Crystal record: Zn7Se2Te5 (C2/m)

Zn7Se2Te5 was modelled from Pb7Se2Te5 (C2/m; itself made from PbTe by substitution) by replacing Pb by Zn.

Our DFT code relaxed the cell in PBEsol, with our DFT code's soft PAW datasets, plane waves to 420 eV, Gaussian smearing of 0.1 eV. That geometry also served for the hybrid HSE06 (our DFT code) and r2SCAN (GPAW). A copy was also relaxed with the machine-learned potential MACE-MPA-0.

Computing times, on virtual CPUs of a shared AMD EPYC server
Method | k-points | One run
PBEsol (our DFT code) | 8×8×3 | 2 min on 1 CPU
r2SCAN (GPAW) | 8×8×3 | not given
HSE06 (our DFT code) | 8×8×3 | 75 s on 16 CPUs
MACE-MPA-0 | n/a | under 1 s on 1 CPU
One run is the wall time to compute the 14-atom cell from scratch, at fixed geometry with those k-points, plus any analysis of its bands, orbitals and charges, which differs between methods.

An atom moved by 0.9 Å as the cell relaxed, so its bonds may not be those that it was built with. A machine-learned potential finds that this structure, once disturbed, distorts and gains at least 128 meV per atom. HSE06 tends to make a metal's bands too wide and its moments too large, so a GGA is often nearer to measurement. The density of states is a broadened average over interpolated bands, and can be 20% or more from the value at the Fermi level itself.

data_Zn7Se2Te5
_symmetry_space_group_name_H-M 'C2/m'
_symmetry_Int_Tables_number 12
_cell_length_a 14.338
_cell_length_b 3.887
_cell_length_c 11.905
_cell_angle_alpha 90
_cell_angle_beta 94.85
_cell_angle_gamma 90
loop_
_atom_site_label
_atom_site_fract_x
_atom_site_fract_y
_atom_site_fract_z
Se1 0.0103 0 0.2825
Te1 0.3616 0 0.4772
Te2 0 0.5 0
Te3 0.7562 0 0.1537
Zn1 0.4215 0 0.2028
Zn2 0.1182 0 0.1274
Zn3 0.2426 0 0.6314
Zn4 0 0 0.5

Property | Method and value
Formation energy (eV/atom) | PBEsol gives −0.229, MACE-MPA-0 gives −0.306
Volume per atom (Å³) | PBEsol gives 23.61, MACE-MPA-0 gives 26.49
Density of states within 0.4 eV of E_F (states/eV per atom) | PBEsol gives 0.23, HSE06 gives 0.12, r2SCAN gives 0.18
Highest phonon at Γ (cm⁻¹) | PBEsol gives 230, MACE-MPA-0 gives 211

It has no band gap in PBEsol. It has none in HSE06 either.

At 0 K, PBEsol finds it unstable, with imaginary vibration at the zone centre (down to 84i cm⁻¹).